Computed properties of MgZn3Se4 (P3m1)

MgZn3Se4 was built from MgZn3S4 (P3m1; itself made from ZnS by substitution) by replacing S by Se.

The geometry is from PBE (VASP, 520 eV cutoff) under symmetry constraints. Single-point runs followed with the hybrid HSE06@PBE (GPAW) and GLLB-SC (GPAW). Values from the machine-learned potential SevenNet-0 follow a separate relaxation.

Computing times, on virtual CPUs of a shared server
Method | k-points | One run
PBE (VASP) | 8×8×2 | not given
GLLB-SC (GPAW) | 8×8×2 | 45 s on 2 CPUs
HSE06@PBE (GPAW) | 5×5×1 | 2.2 min on 4 CPUs
SevenNet-0 | n/a | under 1 s on 1 CPU
One run is the wall time to compute the 8-atom cell from scratch, at fixed geometry with those k-points, plus any analysis of its bands, orbitals and charges, which differs between methods.

{"space_group": "P3m1 (No. 156)", "abc_angstrom": [4.097, 4.097, 13.45], "angles": [90, 90, 120], "sites": [["Mg", "1a", 0, 0, 0.2498], ["Se", "1a", 0, 0, 0.056], ["Se", "1c", 0.6667, 0.3333, 0.5647], ["Se", "1b", 0.3333, 0.6667, 0.3198], ["Se", "1b", 0.3333, 0.6667, 0.8103], ["Zn", "1c", 0.6667, 0.3333, 0.75], ["Zn", "1b", 0.3333, 0.6667, 0.5045], ["Zn", "1b", 0.3333, 0.6667, 0.9949]]}

Mg has 4 Se at 2.55 to 2.61 Å; Zn has 4 Se at 2.48 to 2.50 Å.

At 0 K, SevenNet-0 finds no imaginary vibration in a supercell of 32 atoms.

Property | Method and value
Band gap (eV) | PBE gives 1.34, HSE06@PBE gives 2.29, GLLB-SC gives 2.43
Formation energy (eV/atom) | PBE gives −0.833, SevenNet-0 gives −0.846
Volume per atom (Å³) | PBE gives 24.44, SevenNet-0 gives 24.47
Bulk modulus (GPa) | SevenNet-0 gives 54
Harmonic-mean electron mass (m_e) | PBE gives 0.110, GLLB-SC gives 0.139
Harmonic-mean hole mass (m_e) | PBE gives 0.29, GLLB-SC gives 0.36

In PBE the gap is direct; the valence edge is mainly Se p; the conduction edge is mainly Zn s and Se s.